Monoclinic CuIn2Sn2 from first principles

The starting structure is that of AuSn4 (Aea2), with half of the Sn replaced by In and Au replaced by Cu in one ordered arrangement.

PBEsol: plane-wave DFT (VASP), gave the structure
SevenNet-l3i5: machine-learned potential, relaxed for itself

Computing times, on virtual CPUs of a shared server
Method | k-points | One run
PBEsol (VASP) | 6×6×5 | 4.4 min on 6 CPUs
SevenNet-l3i5 | n/a | under 1 s on 1 CPU
One run is the wall time to compute the 10-atom cell from scratch, at fixed geometry with those k-points, plus any analysis of its bands, orbitals and charges, which differs between methods.

The density of states is a broadened average over interpolated bands, and can be 20% or more from the value at the Fermi level itself.

The crystal is monoclinic (C2/c). Its primitive cell in POSCAR format:
CuIn2Sn2
1.0
0.1137 -5.7464 -3.2002
0.1137 5.7464 -3.2002
6.2202 0 -0.0042
Cu In Sn
2 4 4
Direct
0.0092 0.9908 0
0.5069 0.4931 0.5
0.5554 0.7925 0.8223
0.2075 0.4446 0.1777
0.9606 0.6914 0.6777
0.3086 0.0394 0.3223
0.0553 0.2909 0.6761
0.7091 0.9447 0.3239
0.4608 0.193 0.8239
0.807 0.5392 0.1761

At 0 K, SevenNet-l3i5 finds no imaginary vibration in a supercell of 80 atoms.

Method | Formation energy (eV/atom) | Volume per atom (Å³) | Bulk modulus (GPa) | Density of states at E_F (states/eV per atom)
PBEsol | −0.016 | 22.88 | n/a | 0.40
SevenNet-l3i5 | 0.004 | 24.32 | 49 | n/a

It has no band gap in PBEsol.